Relaxed structures: NbWMo6

A uniaxial stress strained NbWMo6 along [100]. Positive strain is tensile. Indices refer to the conventional cell of the ordered crystal (Pmmm). On the tetragonal axes of the simpler crystal in which Nb and W aren't told apart, [100] is of the type <100>. The atoms and the rest of the lattice relaxed, so that the only stress is the imposed one.

NbWMo6 (Pmmm), relaxed in PBE (VASP):
{"group": "Pmmm", "cell": {"a": 3.178, "b": 6.363, "c": 6.364}, "sites": [["Mo", "1d", 0.5, 0, 0.5], ["Mo", "1h", 0.5, 0.5, 0.5], ["Mo", "4u", 0, 0.248, 0.2527], ["Nb", "1f", 0.5, 0.5, 0], ["W", "1b", 0.5, 0, 0]]}

NbWMo6 (Pmmm), +1.2% uniaxial strain along [100], relaxed in PBE (VASP):
{"group": "Pmmm", "cell": {"a": 3.216, "b": 6.344, "c": 6.345}, "sites": [["Mo", "1d", 0.5, 0, 0.5], ["Mo", "1h", 0.5, 0.5, 0.5], ["Mo", "4u", 0, 0.248, 0.2526], ["Nb", "1f", 0.5, 0.5, 0], ["W", "1b", 0.5, 0, 0]]}

NbWMo6 (Pmmm), +2.4% uniaxial strain along [100], relaxed in PBE (VASP):
{"group": "Pmmm", "cell": {"a": 3.255, "b": 6.327, "c": 6.327}, "sites": [["Mo", "1d", 0.5, 0, 0.5], ["Mo", "1h", 0.5, 0.5, 0.5], ["Mo", "4u", 0, 0.248, 0.2525], ["Nb", "1f", 0.5, 0.5, 0], ["W", "1b", 0.5, 0, 0]]}

NbWMo6 (Pmmm), +3.6% uniaxial strain along [100], relaxed in PBE (VASP):
{"group": "Pmmm", "cell": {"a": 3.293, "b": 6.309, "c": 6.31}, "sites": [["Mo", "1d", 0.5, 0, 0.5], ["Mo", "1h", 0.5, 0.5, 0.5], ["Mo", "4u", 0, 0.248, 0.2525], ["Nb", "1f", 0.5, 0.5, 0], ["W", "1b", 0.5, 0, 0]]}

NbWMo6 (Pmmm), +3.6% uniaxial strain along [100], other dimensions held, relaxed in PBE (VASP):
{"group": "Pmmm", "cell": {"a": 3.293, "b": 6.363, "c": 6.364}, "sites": [["Mo", "1d", 0.5, 0, 0.5], ["Mo", "1h", 0.5, 0.5, 0.5], ["Mo", "4u", 0, 0.2478, 0.2525], ["Nb", "1f", 0.5, 0.5, 0], ["W", "1b", 0.5, 0, 0]]}
